Zr2CoPt (Pmc21)

The starting structure is a calculated one, made by putting other elements into a structure from the Materials Project or the Crystallography Open Database and relaxing it with the learned potential PET-OMat.

Structure relaxed by r2SCAN in our DFT code. Relaxed separately: the hybrid HSE06 (our DFT code) and PBEsol (our DFT code).

Computing times, on virtual CPUs of a shared AMD EPYC server
Method | k-points | One run
r2SCAN (our DFT code) | 10×8×7 | 3.1 min on 1 CPU
PBEsol (our DFT code) | 10×8×7 | 94 s on 1 CPU
SCAN (VASP) | 10×8×7 | not given
HSE06 (our DFT code) | 8×7×6 | 3 min on 16 CPUs
HSE03 (our DFT code) | 8×7×6 | 3.6 min on 12 CPUs
One run is the wall time to compute the 8-atom cell from scratch, at fixed geometry with those k-points, plus any analysis of its bands, orbitals and charges, which differs between methods.

The properties listed below are for a state with no moment on Co. HSE06 tends to make a metal's bands too wide and its moments too large, so a GGA is often nearer to measurement. The density of states is a broadened average over interpolated bands, and can be 20% or more from the value at the Fermi level itself.

The crystal is orthorhombic (Pmc21). Its primitive cell in POSCAR format:
Zr2CoPt
1.0
4.2405 0 0
0 5.3691 0
0 0 6.2226
Co Zr Pt
2 4 2
Direct
0 0.4211 0.6283
0 0.5789 0.1283
0 0.1313 0.0005
0 0.8687 0.5005
0.5 0.3998 0.3513
0.5 0.6002 0.8513
0.5 0.1005 0.7128
0.5 0.8995 0.2128

Property | r2SCAN | HSE06 | PBEsol
Formation energy (eV/atom) | −0.695 | −0.642 | −0.713
Volume per atom (Å³) | 17.71 | 17.50 | 17.29
Bulk modulus (GPa) | 162 | n/a | 166
Density of states within 0.4 eV of E_F (states/eV per atom) | 0.75 | 0.56 | 0.79
Shear modulus (GPa) | 42 | n/a | 43
Debye temperature from elasticity (K) | 262 | n/a | 263

It has no band gap in r2SCAN, and the states at the Fermi level are mainly Zr d and Co d. It has none in HSE06 or HSE03 either. The force field EAM has no result, as it relaxes the crystal to another structure.

At 0 K, PBEsol finds no imaginary vibration at the zone centre, though the machine-learned potential MACE-MPA-0 finds it unstable, with imaginary vibration in a supercell of 64 atoms (down to 67i cm⁻¹).